Relaxed structures from a DFT study of Sn on Ga's site in Ga2O3 (C2/m); octahedral Ga site

They can include metastable forms, forms that only their symmetry keeps from distorting, and reference structures, such as a clean host or a free molecule. Many lattices were held, and may come from another functional.

A supercell with the defect (35 Ga, 54 O and 1 Sn atoms, charge +1), relaxed in r2SCAN:
90
Lattice="0 9.1397 0 7.5287 4.5699 -5.651 -10.8849 0 -5.6579" pbc="T T T"
O -3.667 6.106 -9.931
O -3.651 9.138 -9.924
O -3.667 12.171 -9.931
Ga -2.722 4.568 -9.623
Ga -2.652 7.617 -9.643
Ga -2.653 10.66 -9.643
O -5.921 4.57 -9.102
O 0.217 6.154 -9.056
O -5.936 7.619 -9.106
O 0.214 9.14 -9.086
O -5.937 10.66 -9.106
O 0.218 12.125 -9.056
O -2.165 4.569 -7.873
O -2.187 7.614 -7.864
O -2.187 10.662 -7.865
Ga -5.418 7.608 -7.355
Ga -5.418 10.672 -7.355
Ga -5.448 4.57 -7.331
Ga 0.706 6.108 -7.263
Ga 0.694 9.139 -7.307
Ga 0.707 12.17 -7.263
O 1.694 4.57 -7.074
O -4.446 3.054 -7.032
O -4.447 6.086 -7.032
O 1.699 7.626 -7.022
O -4.46 9.14 -7.005
O 1.699 10.653 -7.022
Ga -8.719 1.548 -6.742
Ga -2.531 3.048 -6.704
Ga -8.692 4.57 -6.711
Ga 3.606 4.569 -6.695
Ga -2.532 6.09 -6.704
Ga -8.718 7.592 -6.743
Ga 3.606 7.623 -6.691
Ga -2.531 9.139 -6.705
Ga 3.606 10.654 -6.691
O -6.78 1.544 -6.033
O -0.647 3.047 -5.998
O -6.785 4.569 -6.011
O 5.488 4.569 -6
O -0.647 6.091 -5.998
O -6.78 7.595 -6.033
O 5.487 7.621 -6
O -0.644 9.139 -6.007
O 5.487 10.657 -6
O -8.838 3.038 -5.304
O -2.708 4.569 -5.305
O -8.838 6.101 -5.304
O 3.423 6.089 -5.3
O -2.693 7.611 -5.309
O -8.896 9.139 -5.298
O 3.431 9.139 -5.293
O -2.693 10.668 -5.309
O 3.423 12.19 -5.3
Ga -6.947 3.093 -4.612
Ga -0.826 4.57 -4.593
Ga -6.947 6.046 -4.612
Ga 5.309 6.094 -4.609
Ga -0.809 7.618 -4.602
Sn -6.937 9.14 -4.612
Ga 5.324 9.139 -4.61
Ga -0.809 10.661 -4.602
Ga 5.308 12.184 -4.609
O -5.038 3.039 -4.275
O 1.09 4.569 -4.29
O -5.037 6.098 -4.274
O 1.098 7.617 -4.263
O 1.098 10.661 -4.263
O -4.952 9.138 -4.245
Ga -3.975 1.557 -3.968
Ga 2.09 3.05 -3.991
Ga -4.039 4.568 -3.987
Ga 2.09 6.088 -3.991
Ga -3.976 7.58 -3.968
Ga 2.1 9.139 -3.983
O -1.189 3.044 -3.446
O -1.189 6.096 -3.446
O -1.19 9.14 -3.449
O -3.553 1.529 -2.192
O 2.565 3.055 -2.213
O -3.566 4.568 -2.211
O 2.566 6.083 -2.213
O -3.552 7.608 -2.191
O 2.552 9.139 -2.191
Ga -0.721 3.052 -1.669
Ga -0.721 6.088 -1.669
Ga -0.722 9.14 -1.673
O 0.274 1.526 -1.381
O 0.288 4.57 -1.38
O 0.274 7.614 -1.381

A supercell with the defect (63 Ga, 96 O and 1 Sn atoms, charge +1), relaxed in r2SCAN:
160
Lattice="0 -12.1863 0 10.8849 0 5.6579 -2.7817 -6.0931 11.3065" pbc="T T T"
O -0.307 -10.649 1.372
O -0.288 -7.616 1.377
O -0.289 -4.57 1.377
O -0.307 -1.538 1.371
Ga 0.633 -12.186 1.686
Ga 0.705 -9.137 1.668
Ga 0.706 -6.093 1.669
Ga 0.705 -3.05 1.667
O 3.582 -10.599 2.249
O 3.572 -7.601 2.217
O 3.572 -4.585 2.217
O 3.582 -1.587 2.249
O 1.192 -12.186 3.436
O 1.182 -9.143 3.443
O 1.18 -6.092 3.445
O 1.182 -3.042 3.442
Ga 4.06 -10.643 4.046
Ga 4.049 -7.608 3.995
Ga 4.049 -4.578 3.994
Ga 4.06 -1.542 4.046
O 5.045 -12.185 4.237
O 5.053 -9.125 4.285
O 5.05 -6.093 4.283
O 5.053 -3.06 4.285
Ga 0.815 -13.709 4.605
Ga 6.96 -12.186 4.623
Ga 0.815 -10.663 4.605
Ga 6.962 -9.127 4.623
Ga 0.82 -7.617 4.6
Ga 6.963 -6.093 4.612
Ga 0.82 -4.568 4.6
Ga 6.962 -3.058 4.624
O 2.705 -13.708 5.31
O 8.842 -12.186 5.308
O 2.705 -10.664 5.31
O 8.843 -9.134 5.308
O 2.709 -7.617 5.297
O 8.849 -6.093 5.305
O 2.709 -4.568 5.297
O 8.843 -3.052 5.308
O 0.65 -12.186 6.006
O 6.777 -10.664 6.015
O 0.652 -9.142 6.005
O 6.789 -7.613 6.015
O 0.653 -6.093 6.007
O 6.788 -4.573 6.015
O 0.652 -3.044 6.005
O 6.776 -1.521 6.015
Ga 2.531 -12.187 6.716
Ga 8.665 -10.657 6.709
Ga 2.535 -9.14 6.703
Ga 8.683 -7.614 6.71
Ga 2.542 -6.093 6.685
Ga 8.682 -4.573 6.71
Ga 2.536 -3.046 6.703
Ga 8.665 -1.529 6.709
O -1.686 -13.709 7.029
O 4.449 -12.186 7.02
O -1.686 -10.665 7.029
O 4.447 -9.139 7.037
O -1.676 -7.615 7.043
O 4.447 -6.093 7.043
O -1.676 -4.572 7.043
O 4.447 -3.047 7.037
Ga -0.686 -15.228 7.309
Ga 5.444 -13.709 7.331
Ga -0.69 -12.187 7.316
Ga 5.444 -10.663 7.331
Ga -0.686 -9.146 7.309
Ga 5.45 -7.616 7.32
Ga -0.674 -6.094 7.321
Ga 5.45 -4.57 7.32
O 2.177 -13.712 7.868
O 8.327 -12.186 7.865
O 2.177 -10.661 7.868
O 8.314 -9.136 7.868
O 2.173 -7.613 7.855
O 8.326 -6.093 7.868
O 2.173 -4.573 7.855
O 8.314 -3.051 7.868
O -0.216 -15.224 9.092
O 5.922 -13.706 9.103
O -0.215 -12.187 9.094
O 5.922 -10.666 9.103
O -0.216 -9.15 9.091
O 5.909 -7.615 9.101
O -0.23 -6.094 9.116
O 5.909 -4.57 9.101
Ga 2.66 -13.706 9.639
Ga 8.786 -12.186 9.646
Ga 2.66 -10.666 9.639
Ga 8.799 -9.141 9.64
Ga 2.687 -7.625 9.608
Ga 8.805 -6.093 9.642
Ga 2.687 -4.561 9.608
Ga 8.799 -3.044 9.64
O 3.656 -15.227 9.938
O 9.794 -13.705 9.925
O 3.654 -12.186 9.93
O 9.794 -10.667 9.925
O 3.656 -9.145 9.937
O 9.796 -7.619 9.935
O 9.796 -4.566 9.935
O 3.642 -6.093 9.963
Ga -0.616 -16.729 10.222
Ga -0.616 -7.645 10.222
Ga 5.576 -15.228 10.26
Ga -0.582 -13.702 10.251
Ga 5.566 -12.186 10.267
Ga -0.583 -10.672 10.251
Ga 5.576 -9.144 10.259
Ga 5.576 -6.093 10.259
O 1.325 -16.736 10.929
O 1.325 -7.637 10.929
O 7.464 -15.231 10.953
O 1.319 -13.707 10.951
O 7.455 -12.186 10.957
O 1.319 -10.666 10.951
O 7.464 -9.141 10.953
O 7.466 -6.093 10.951
O -0.732 -15.244 11.661
O 5.397 -13.71 11.665
O -0.739 -12.186 11.659
O 5.397 -10.663 11.665
O -0.732 -9.129 11.661
O 5.413 -7.621 11.657
O -0.791 -6.093 11.668
O 5.413 -4.565 11.657
Ga 1.16 -9.203 12.35
Ga 7.306 -7.617 12.349
Sn 1.169 -6.093 12.35
Ga 7.306 -4.57 12.349
Ga 1.16 -15.17 12.35
Ga 7.287 -13.709 12.358
Ga 1.15 -12.186 12.354
Ga 7.287 -10.665 12.358
O 3.07 -15.237 12.692
O 3.061 -12.186 12.685
O 3.07 -9.135 12.692
O 3.156 -6.093 12.721
Ga 4.131 -16.72 12.998
Ga 4.067 -13.703 12.98
Ga 4.067 -10.669 12.979
Ga 4.131 -7.653 12.998
O 6.922 -15.237 13.512
O 6.929 -12.187 13.519
O 6.922 -9.137 13.512
O 6.922 -6.094 13.508
O 4.547 -16.749 14.777
O 4.536 -13.708 14.756
O 4.536 -10.664 14.756
O 4.546 -7.623 14.777
Ga 7.382 -15.226 15.291
Ga 7.398 -12.187 15.296
Ga 7.382 -9.147 15.291
Ga 7.378 -6.094 15.287
O 8.375 -16.755 15.581
O 8.395 -13.713 15.584
O 8.395 -10.661 15.584
O 8.375 -7.619 15.581

A supercell with the defect (35 Ga, 54 O and 1 Sn atoms, charge +1), relaxed in HSE06:
90
Lattice="0 9.1259 0 7.529 4.563 -5.6313 -10.8985 0 -5.6559" pbc="T T T"
O -3.673 6.096 -9.918
O -3.657 9.125 -9.912
O -3.673 12.155 -9.918
Ga -2.736 4.563 -9.609
Ga -2.668 7.606 -9.629
Ga -2.668 10.645 -9.629
O -5.91 4.563 -9.084
O -5.924 7.608 -9.088
O 0.229 9.126 -9.061
O -5.924 10.644 -9.088
O 0.232 6.139 -9.036
O 0.233 12.113 -9.036
O -2.193 4.563 -7.861
O -2.213 7.604 -7.854
O -2.213 10.648 -7.854
Ga -5.448 4.563 -7.315
Ga -5.417 7.598 -7.341
Ga 0.699 9.126 -7.285
Ga -5.417 10.655 -7.341
Ga 0.709 6.098 -7.245
Ga 0.71 12.154 -7.245
O -4.456 3.049 -7.017
O 1.688 4.564 -7.048
O -4.456 6.078 -7.017
O 1.694 7.613 -7.001
O -4.468 9.126 -6.993
O 1.694 10.639 -7.001
Ga -8.731 1.546 -6.742
Ga -2.538 3.044 -6.694
Ga -8.703 4.563 -6.709
Ga 3.605 4.563 -6.68
Ga -2.538 6.082 -6.694
Ga -8.731 7.58 -6.742
Ga 3.604 7.612 -6.677
Ga -2.535 9.126 -6.696
Ga 3.604 10.639 -6.677
O -6.788 1.536 -6.034
O -0.651 3.043 -5.996
O -6.794 4.563 -6.012
O 5.488 4.563 -5.992
O -0.651 6.083 -5.996
O -6.788 7.59 -6.034
O 5.486 7.61 -5.992
O -0.649 9.126 -6.004
O 5.486 10.642 -5.992
O -8.843 3.033 -5.292
O -2.71 4.563 -5.286
O -8.843 6.093 -5.292
O 3.427 6.08 -5.276
O -2.695 7.599 -5.289
O -8.901 9.126 -5.285
O 3.433 9.126 -5.27
O -2.695 10.652 -5.289
O 3.427 12.172 -5.276
Ga -6.953 3.09 -4.605
Ga -0.827 4.563 -4.582
Ga -6.952 6.036 -4.605
Ga 5.313 6.086 -4.591
Ga -0.809 7.607 -4.589
Sn -6.945 9.126 -4.616
Ga 5.328 9.126 -4.594
Ga -0.809 10.646 -4.589
Ga 5.313 12.167 -4.591
O -5.041 3.035 -4.276
O 1.093 4.563 -4.283
O -5.041 6.089 -4.276
O 1.1 7.605 -4.258
O 1.1 10.646 -4.258
O -4.963 9.125 -4.248
Ga -3.991 1.553 -3.969
Ga 2.084 3.046 -3.986
Ga -4.051 4.562 -3.987
Ga 2.084 6.079 -3.986
Ga -3.991 7.571 -3.969
Ga 2.092 9.126 -3.978
O -1.168 3.041 -3.435
O -1.168 6.086 -3.435
O -1.168 9.126 -3.438
O -3.576 1.527 -2.197
O 2.548 3.051 -2.21
O -3.589 4.563 -2.215
O 2.549 6.075 -2.21
O -3.576 7.598 -2.197
O 2.534 9.126 -2.189
Ga -0.711 3.048 -1.663
Ga -0.711 6.079 -1.663
Ga -0.712 9.126 -1.666
O 0.275 1.524 -1.374
O 0.289 4.564 -1.372
O 0.275 7.603 -1.374

A supercell with the defect (35 Ga, 54 O and 1 Sn atoms, charge +1), relaxed in PBEsol:
90
Lattice="0 9.148 0 7.5225 4.574 -5.6366 -10.8866 0 -5.6577" pbc="T T T"
O -3.67 6.112 -9.918
O -3.654 9.147 -9.91
O -3.67 12.183 -9.918
Ga -2.73 4.573 -9.61
Ga -2.659 7.625 -9.631
Ga -2.659 10.67 -9.631
O -5.931 4.575 -9.093
O -5.947 7.627 -9.096
O 0.203 9.149 -9.072
O -5.947 10.671 -9.096
O 0.201 6.164 -9.04
O 0.202 12.134 -9.04
O -2.159 4.573 -7.864
O -2.183 7.622 -7.856
O -2.183 10.672 -7.856
Ga -5.414 7.616 -7.35
Ga -5.414 10.682 -7.35
Ga -5.445 4.575 -7.325
Ga 0.707 6.114 -7.252
Ga 0.695 9.149 -7.298
Ga 0.708 12.182 -7.252
O 1.692 4.575 -7.068
O -4.448 3.057 -7.026
O -4.448 6.092 -7.026
O 1.697 7.633 -7.012
O -4.462 9.149 -6.997
O 1.697 10.664 -7.012
Ga -8.719 1.548 -6.745
Ga -2.531 3.051 -6.7
Ga -8.693 4.574 -6.712
Ga 3.605 4.573 -6.686
Ga -2.532 6.096 -6.7
Ga -8.719 7.599 -6.745
Ga 3.604 7.631 -6.682
Ga -2.53 9.147 -6.701
Ga 3.605 10.664 -6.682
O -6.779 1.55 -6.031
O -0.647 3.051 -5.989
O -6.783 4.574 -6.008
O 5.487 4.574 -5.986
O -0.647 6.097 -5.989
O -6.779 7.598 -6.031
O 5.485 7.628 -5.986
O -0.643 9.148 -5.999
O 5.485 10.667 -5.986
O -8.838 3.042 -5.305
O -2.709 4.574 -5.3
O -8.838 6.107 -5.305
O 3.42 6.095 -5.291
O -2.693 7.618 -5.304
O -8.9 9.148 -5.302
O 3.428 9.148 -5.284
O -2.693 10.679 -5.304
O 3.42 12.202 -5.291
Ga -6.945 3.097 -4.609
Ga -0.828 4.575 -4.583
Ga -6.945 6.052 -4.609
Ga 5.306 6.101 -4.595
Ga -0.809 7.626 -4.593
Sn -6.938 9.148 -4.609
Ga 5.322 9.149 -4.596
Ga -0.809 10.672 -4.592
Ga 5.306 12.196 -4.595
O -5.035 3.042 -4.271
O 1.09 4.573 -4.284
O -5.035 6.104 -4.271
O 1.098 7.624 -4.255
O 1.098 10.671 -4.255
O -4.947 9.147 -4.241
Ga -3.977 1.559 -3.965
Ga 2.086 3.053 -3.984
Ga -4.041 4.573 -3.984
Ga 2.086 6.094 -3.984
Ga -3.977 7.586 -3.965
Ga 2.096 9.147 -3.976
O -1.196 3.048 -3.441
O -1.196 6.103 -3.441
O -1.196 9.149 -3.445
O -3.541 1.53 -2.192
O 2.572 3.058 -2.209
O -3.555 4.573 -2.212
O 2.573 6.088 -2.209
O -3.541 7.615 -2.192
O 2.56 9.147 -2.188
Ga -0.716 3.055 -1.669
Ga -0.716 6.094 -1.669
Ga -0.717 9.149 -1.672
O 0.274 1.528 -1.38
O 0.288 4.575 -1.38
O 0.274 7.622 -1.38
